Ta2HfS2Se4 (P3m1)

Ta2HfS2Se4 was built from Ta2MoS2Se4 (P3m1) by replacing Mo by Zr, then replacing Zr by Hf.

Structure relaxed by r2SCAN+D3(BJ) in the program VASP. Relaxed separately: rev-vdW-DF2 (VASP).

Computing times, on virtual CPUs of a shared AMD EPYC server
Method | k-points | One run
r2SCAN+D3(BJ) (VASP) | 10×10×2 | 4.9 min on 2 CPUs
rev-vdW-DF2 (VASP) | 10×10×2 | 2.5 min on 4 CPUs
OFR2 (VASP) | 10×10×2 | 6.9 min on 1 CPU
r2SCAN+rVV10 (VASP) | 10×10×2 | 6.4 min on 12 CPUs
HSE06+D3(BJ) (VASP) | 10×10×2 | 21 min on 16 CPUs
One run is the wall time to compute the 9-atom cell from scratch, at fixed geometry with those k-points, plus any analysis of its bands, orbitals and charges, which differs between methods. HSE06+D3(BJ) (VASP) takes its exact exchange from every second k-point along each axis.

A machine-learned potential finds that this structure, once disturbed, distorts and gains at least 11 meV per atom. The formation energy's elemental references include the S8 molecule. Optical values are for the mean permittivity over polarisations, from direct transitions, broadened by 0.1 eV or more, and lack excitons, local fields and phonons. They have a k-mesh of their own (14×14×4), which can leave them a few per cent off. Free electrons have Gaussian fillings of 0.2 eV here, and an assumed damping of 0.1 eV. In tests on transparent crystals, the index at 589 nm was typically 11% too high in PBEsol and 6% too high in r2SCAN. In tests on known metals, the reflectance of orange or red light was typically 5 points off, but up to 30 in coloured ones such as copper and gold.

The crystal is trigonal (P3m1). Its primitive cell in JSON:
{"lattice_angstrom": [[3.4698, 0.0, 0.0], [-1.7349, 3.005, 0.0], [0.0, 0.0, 19.6127]], "species": ["S", "S", "Se", "Se", "Se", "Se", "Hf", "Ta", "Ta"], "fractional": [[0.3333, 0.6667, 0.5738], [0.3333, 0.6667, 0.7331], [0.0, 0.0, 0.2475], [0.0, 0.0, 0.4164], [0.3333, 0.6667, 0.0861], [0.3333, 0.6667, 0.9173], [0.0, 0.0, 0.6535], [0.0, 0.0, 0.0017], [0.3333, 0.6667, 0.3321]]}

Property | Method and value
Formation energy (eV/atom) | r2SCAN+D3(BJ) gives −1.155, rev-vdW-DF2 gives −1.034
Volume per atom (Å³) | r2SCAN+D3(BJ) gives 22.72, rev-vdW-DF2 gives 22.61
Reflectance at 589 nm (%) | r2SCAN+D3(BJ) gives 25.8, rev-vdW-DF2 gives 26.6
Refractive index at 589 nm | r2SCAN+D3(BJ) gives 2.92, rev-vdW-DF2 gives 3.06

It has no band gap in r2SCAN+D3(BJ), and the states at the Fermi level are mainly Ta d. It has none in HSE06+D3(BJ) either.